CdHg3SSe3 (Amm2)

CdHg3SSe3 was built from Cd4SSe3 (Amm2; itself made from CdSe by substitution) by replacing 75% of the Cd by Hg in an ordered pattern.

VASP relaxed the cell in r2SCAN, with PBE PAW potentials (S, Se, Cd, Hg), a 450 eV cutoff, Gaussian smearing of 0.02 eV. A copy was also relaxed with the hybrid HSE06 (VASP), PBEsol (GPAW) and the machine-learned potential MACE-MPA-0.

Computing times, on virtual CPUs of a shared Intel Xeon server
Method | k-points | One run
r2SCAN (VASP) | 6×4×4 | not given
PBEsol (GPAW) | 6×4×4 | 3.5 min on 2 CPUs
LAK (VASP) | 6×4×4 | not given
SCAN+rVV10 (VASP) | 6×4×4 | not given
B1WC (VASP) | 3×2×2 | not given
HSE06 (VASP) | 4×2×2 | not given
MACE-MPA-0 | n/a | under 1 s on 1 CPU
One run is the wall time to compute the 8-atom cell from scratch, at fixed geometry with those k-points, plus any analysis of its bands, orbitals and charges, which differs between methods. Semilocal runs correct the energies, forces and stresses of HSE06 (VASP) for a coarse k-mesh, and a single run's time leaves them out.

Spin-orbit coupling is left out of the properties listed below, though the crystal holds Hg. The formation energy's elemental references include the S8 molecule. The HSE06 k-mesh is coarse, which can put its gap about 0.1 eV off.

Property | r2SCAN | HSE06 | PBEsol | MACE-MPA-0
Band gap (eV) | 0.00 | 0.28 | 0.00 | n/a
Formation energy (eV/atom) | −0.359 | −0.398 | −0.314 | −0.304
Volume per atom (Å³) | 28.59 | 28.47 | 27.91 | 29.88
Bulk modulus (GPa) | 52 | n/a | 54 | 41
Shear modulus (GPa) | 14 | n/a | 14 | 12
Debye temperature from elasticity (K) | 153 | n/a | 156 | 146

It has no band gap in r2SCAN.

At 0 K, PBEsol finds no imaginary vibration at the zone centre.

The crystal is orthorhombic (Amm2). Its primitive cell in fractional coordinates:
a, b, c = 4.322, 7.491, 7.491 Å; α, β, γ = 70.57°, 90°, 90°
S 0.5 0.1231 0.1231
Se 0 0.1222 0.6293
Se 0 0.6293 0.1222
Se 0.5 0.6256 0.6256
Cd 0 0.0077 0.0077
Hg 0.5 0.0042 0.4897
Hg 0.5 0.4897 0.0042
Hg 0 0.4982 0.4982

Cd has 2 S at 2.58 and 2 Se at 2.67 Å.